Relaxed structures: K2ClBr

Films of K2ClBr with (10-10) faces were cut to different thicknesses. Each has the bulk's composition, and bare surfaces. Indices refer to the conventional cell of the ordered crystal (R-3m). On the cubic axes of the simpler crystal in which Cl and Br aren't told apart, (10-10) is of the type {211}. The in-plane lattice was held at the bulk's, and all atoms relaxed.

K2ClBr (R-3m), relaxed in LDA (VASP):
{"group": "R-3m", "cell": {"a": 4.402, "c": 21.618}, "sites": [["Br", "3a", 0, 0, 0], ["Cl", "3b", 0, 0, 0.5], ["K", "6c", 0, 0, 0.2458]]}

The (10-10) surface of K2ClBr (R-3m), 3.8 Å film, relaxed in LDA (VASP):
12
Lattice="4.4025 0 0 0 21.6177 0 0 0 15.5418" pbc="T T F"
K 0 1.905 3.918
Cl 2.201 3.832 4.234
Br 2.201 21.385 4.254
K 2.201 5.961 6.005
K 2.201 19.184 6.166
Br 0 7.206 7.771
Cl 0 18.015 7.771
K 2.201 16.845 9.375
K 2.201 8.451 9.537
Cl 2.201 10.58 11.308
Br 2.201 14.645 11.288
K 0 12.507 11.624

The (10-10) surface of K2ClBr (R-3m), 5.1 Å film, relaxed in LDA (VASP):
16
Lattice="4.4025 0 0 0 21.6177 0 0 0 16.8127" pbc="T T F"
K 2.201 9.951 6.641
Br 0 7.724 6.675
Br 2.201 13.054 7.044
K 2.201 20.766 7.043
Cl 0 18.709 7.196
Cl 2.201 2.128 7.346
K 2.201 5.189 7.458
K 2.201 16.234 7.598
K 0 12.59 9.215
K 0 2.017 9.355
Cl 0 5.078 9.467
Cl 2.201 10.115 9.617
K 0 8.058 9.77
Br 0 15.769 9.769
Br 2.201 21.1 10.137
K 0 18.872 10.172

The (10-10) surface of K2ClBr (R-3m), 6.4 Å film, relaxed in LDA (VASP):
20
Lattice="4.4025 0 0 0 21.6177 0 0 0 18.0836" pbc="T T F"
Br 0 8.8 5.865
K 2.201 10.951 6.037
K 2.201 6.399 6.269
Br 2.201 13.943 6.774
Cl 2.201 3.482 7.027
K 0 1.66 7.507
Cl 0 6.013 8.243
K 2.201 16.663 8.34
K 0 12.907 8.822
Br 2.201 0 9.042
Cl 2.201 10.809 9.042
K 0 8.711 9.261
K 2.201 4.955 9.743
Cl 0 15.605 9.841
K 0 19.958 10.577
Cl 2.201 18.135 11.057
Br 2.201 7.675 11.31
K 2.201 15.219 11.815
K 2.201 10.667 12.047
Br 0 12.818 12.219

The (10-10) surface of K2ClBr (R-3m), 7.6 Å film, relaxed in LDA (VASP):
24
Lattice="4.4025 0 0 0 21.6177 0 0 0 19.3546" pbc="T T F"
Cl 2.201 3.813 5.892
K 0 2.15 6.509
K 2.201 15.975 6.544
Br 2.201 13.072 7.057
K 2.201 9.878 7.299
Br 2.201 21.461 7.611
Br 0 7.942 7.979
K 2.201 5.599 8.189
Cl 0 16.858 8.246
K 0 19.78 8.945
Cl 0 3.614 9.237
K 0 12.589 9.312
K 2.201 1.822 10.042
Cl 2.201 10.798 10.117
K 2.201 16.249 10.41
Cl 2.201 19.172 11.109
K 0 8.812 11.165
Br 2.201 6.47 11.376
Br 0 14.568 11.744
K 0 4.534 12.056
Br 0 1.339 12.297
K 2.201 12.262 12.845
K 0 20.055 12.81
Cl 0 10.599 13.462
